Computed properties of Ni3Ag (Cmmm)

This crystal was derived from Pt3Ag (Cmmm; itself made from Pt by substitution) by replacing Pt by Ni.

How was it computed?
The geometry is from PBEsol (VASP, 450 eV cutoff) under symmetry constraints. Values from the machine-learned potential MACE-MPA-0 follow a separate relaxation.

Computing times, on virtual CPUs of a shared server
Method | k-points | One run
PBEsol (VASP) | 9×9×15 | 4.2 min on 2 CPUs
MACE-MPA-0 | n/a | under 1 s on 1 CPU
One run is the wall time to compute the 4-atom cell from scratch, at fixed geometry with those k-points, plus any analysis of its bands, orbitals and charges, which differs between methods.

The density of states is a broadened average over interpolated bands, and can be 20% or more from the value at the Fermi level itself. The Fermi velocity is from interpolated bands, which at times puts it 10 to 20% too low. Bulk Ni3Ag was computed with parallel spins. At its relaxed geometry under PBEsol, the lower of two antiparallel starts ends about 20 meV per magnetic atom higher, and no other order was tried.

Where are the atoms?
The crystal is orthorhombic (Cmmm). Its primitive cell in fractional coordinates:
a, b, c = 4.424, 4.424, 2.588 Å; α, β, γ = 90°, 90°, 109.05°
Ag 0 0 0.5
Ni 0 0.5 0
Ni 0.5 0.5 0.5
Ni 0.5 0 0

What does the calculation predict?
Property | PBEsol | MACE-MPA-0
Formation energy (eV/atom) | 0.235 | 0.252
Spin moment per atom (μB) | 0.36 | n/a
Volume per atom (Å³) | 11.97 | 12.64
Bulk modulus (GPa) | n/a | 160
Density of states at E_F (states/eV per atom) | 1.46 | n/a
Highest phonon at Γ (cm⁻¹) | 299 | 266
Mean Fermi velocity (10⁵ m/s) | 2.2 | n/a

It has no band gap in PBEsol, and the states at the Fermi level are mainly Ni d.

What is known of its stability?
At 0 K, PBEsol finds no imaginary vibration at the zone centre. In PBEsol it is unstable against its elements.